Trigonal Rb2Au6SnGe from first principles

Rb2Au6SnGe was modelled from RbAu3Si (R3m) by replacing 50% of the Si by Sn in an ordered pattern, then replacing Si by Ge.

Method
r2SCAN: meta-GGA DFT (VASP), gave the structure
HSE06: hybrid DFT (VASP), at the r2SCAN geometry
PBEsol: plane-wave DFT (GPAW), relaxed for itself

Computing times, on virtual CPUs of a shared Intel Xeon server
Method | k-points | One run
r2SCAN (VASP) | 6×6×6 | not given
PBEsol (GPAW) | 6×6×6 | 2.3 min on 4 CPUs
HSE06 (VASP) | 6×6×6 | not given
One run is the wall time to compute the 10-atom cell from scratch, at fixed geometry with those k-points, plus any analysis of its bands, orbitals and charges, which differs between methods. HSE06 (VASP) takes its exact exchange from every second k-point along each axis.

Optical values are for the mean permittivity over polarisations, from direct transitions, broadened by 0.1 eV or more, and lack excitons, local fields and phonons. They have a k-mesh of their own (8×8×8), which can leave them a few per cent off. The onset of absorption is not the band gap. In tests on known crystals, it was typically 23% too low in PBEsol and 8% too low in r2SCAN. Free electrons have Gaussian fillings of 0.2 eV here, and an assumed damping of 0.1 eV. In tests on known metals, the reflectance of orange or red light was typically 5 points off, but up to 30 in coloured ones such as copper and gold. In tests on known crystals, the index and extinction at 193 nm were typically 0.1 off, and at times 0.6. A method whose gap is too narrow can find absorption in a crystal that is really transparent at that wavelength. The density of states is a broadened average over interpolated bands, and can be 20% or more from the value at the Fermi level itself.

Properties
Property | Method and value
Band gap (eV) | r2SCAN gives 0.15, HSE06 gives 0.24, PBEsol gives 0.00
Formation energy (eV/atom) | r2SCAN gives −0.270, PBEsol gives −0.182
Volume per atom (Å³) | r2SCAN gives 26.30, PBEsol gives 25.61
Onset of strong absorption (10 per μm), in eV | r2SCAN gives 0.91
Reflectance at 589 nm (%) | r2SCAN gives 43.9, PBEsol gives 44.2
Refractive index at 589 nm | r2SCAN gives 2.90, PBEsol gives 2.91
Extinction coefficient at 193 nm | r2SCAN gives 1.42, PBEsol gives 1.44
Density of states at E_F (states/eV per atom) | PBEsol gives 0.18

Structure
The crystal is trigonal (R3m). Its primitive cell in fractional coordinates:
a, b, c = 7.024, 7.024, 7.371 Å; α, β, γ = 118.45°, 90°, 120°
Sn 0.2941 0.5883 0.8824
Ge 0.7985 0.597 0.3955
Rb 0.9924 0.9848 0.9772
Rb 0.5081 0.0161 0.5242
Au 0.0329 0.4735 0.5063
Au 0.5501 0.5043 0.0544
Au 0.0329 0.0658 0.5063
Au 0.5501 0.1002 0.0544
Au 0.4406 0.4735 0.5063
Au 0.9542 0.5043 0.0544